Crystal record: PdOF3 (C2/m)

PdOF3 was modelled from NiOF3 (C2/m) by replacing Ni by Pd.

We optimised the atoms and lattice with plane-wave rVV10 in our DFT code, keeping the symmetry.

Computing times, on virtual CPUs of a shared AMD EPYC server
Method | k-points | One run
rVV10 (our DFT code) | 11×11×5 | 70 s on 1 CPU
MS1 (VASP) | 11×11×5 | not given
HISS (our DFT code) | 6×6×3 | 89 s on 2 CPUs
HSE06 (our DFT code) | 6×6×3 | 2.1 min on 2 CPUs
PBEsol+DMFT (w2dynamics) | 10×10×6 | not given
One run is the wall time to compute the 10-atom cell from scratch, at fixed geometry with those k-points, plus any analysis of its bands, orbitals and charges, which differs between methods. DMFT's k-points and times are for primitive cells, which can have fewer atoms, and one run covers its bands and all the iterations of its loop.

The cell's proportions changed by 24% as it relaxed. The density of states is a broadened average over interpolated bands, and can be 20% or more from the value at the Fermi level itself. The geometry comes from the rVV10 functional, which tends to make lattice constants too large, by up to about 3%. A review of the runs doubts the band gap from PBEsol+DMFT (w2dynamics), as the run may have ended in a false, metastable or unconverged electronic or spin state.

data_PdOF3
_symmetry_space_group_name_H-M 'C2/m'
_symmetry_Int_Tables_number 12
_cell_length_a 10.808
_cell_length_b 3.533
_cell_length_c 7.306
_cell_angle_alpha 90
_cell_angle_beta 104.81
_cell_angle_gamma 90
loop_
_atom_site_label
_atom_site_fract_x
_atom_site_fract_y
_atom_site_fract_z
O1 0.4738 0 0.4179
F1 0.0561 0 0.2631
F2 0.2364 0 0.6851
F3 0.3527 0 0.037
Pd1 0.2042 0 0.1656

Formation energy (eV/atom): rVV10 gives −0.930
Volume per atom (Å³): rVV10 gives 13.49
Density of states at E_F (states/eV per atom): rVV10 gives 0.88
Highest phonon at Γ (cm⁻¹): rVV10 gives 1526

It has no band gap in rVV10, and the states at the Fermi level are mainly O p and Pd d. Local-orbital LDA in the program SIESTA disagrees on the volume per atom, giving 11.90 Å³. r2SCAN+rVV10 in our DFT code has no result, as its relaxation didn't settle in 14 steps. Dynamical mean-field theory (PBEsol+DMFT in w2dynamics; U = 5.2 eV and J = 0.7 eV on Pd d; a static U of 12 eV on F p and 8 eV on O p) describes the paramagnet at 600 K. Such results depend on U and J, and some true Mott insulators stay metals. The paramagnet is a bad metal, in which d electrons of Pd scatter too strongly to form quasiparticles, so it has no mass enhancement. It has unscreened d moments of up to 1.7 μB.

At 0 K, rVV10 finds it unstable, with imaginary vibration at the zone centre (down to 97i cm⁻¹).